Relaxed structures: Mn2Fe3Co2Pt

A uniaxial stress strained Mn2Fe3Co2Pt along [001]. Positive strain is tensile. Indices refer to the conventional cell of the ordered crystal (C2/m). On the tetragonal axes of the simpler crystal in which Mn and Fe aren't told apart, [001] is of the type <001>. The atoms and the rest of the lattice relaxed, so that the only stress is the imposed one.

Mn2Fe3Co2Pt (C2/m), +1.2% uniaxial strain along [001], spin-polarized, relaxed in PBEsol (VASP):
{"group": "C2/m", "cell": {"a": 8.178, "b": 5.721, "c": 5.744, "beta": 134.45}, "sites": [["Co", "2b", 0, 0.5, 0], ["Co", "2c", 0, 0, 0.5], ["Fe", "2a", 0, 0, 0], ["Fe", "4e", 0.25, 0.25, 0], ["Mn", "4f", 0.25, 0.25, 0.5], ["Pt", "2d", 0, 0.5, 0.5]]}

Mn2Fe3Co2Pt (C2/m), +2.4% uniaxial strain along [001], spin-polarized, relaxed in PBEsol (VASP):
{"group": "C2/m", "cell": {"a": 8.209, "b": 5.696, "c": 5.719, "beta": 133.98}, "sites": [["Co", "2b", 0, 0.5, 0], ["Co", "2c", 0, 0, 0.5], ["Fe", "2a", 0, 0, 0], ["Fe", "4e", 0.25, 0.25, 0], ["Mn", "4f", 0.25, 0.25, 0.5], ["Pt", "2d", 0, 0.5, 0.5]]}

Mn2Fe3Co2Pt (C2/m), +3.6% uniaxial strain along [001], spin-polarized, relaxed in PBEsol (VASP):
{"group": "C2/m", "cell": {"a": 8.242, "b": 5.671, "c": 5.694, "beta": 133.52}, "sites": [["Co", "2b", 0, 0.5, 0], ["Co", "2c", 0, 0, 0.5], ["Fe", "2a", 0, 0, 0], ["Fe", "4e", 0.25, 0.25, 0], ["Mn", "4f", 0.25, 0.25, 0.5], ["Pt", "2d", 0, 0.5, 0.5]]}

Mn2Fe3Co2Pt (C2/m), +3.6% uniaxial strain along [001], other dimensions held, spin-polarized, relaxed in PBEsol (VASP):
{"group": "C2/m", "cell": {"a": 8.295, "b": 5.746, "c": 5.769, "beta": 133.9}, "sites": [["Co", "2b", 0, 0.5, 0], ["Co", "2c", 0, 0, 0.5], ["Fe", "2a", 0, 0, 0], ["Fe", "4e", 0.25, 0.25, 0], ["Mn", "4f", 0.25, 0.25, 0.5], ["Pt", "2d", 0, 0.5, 0.5]]}
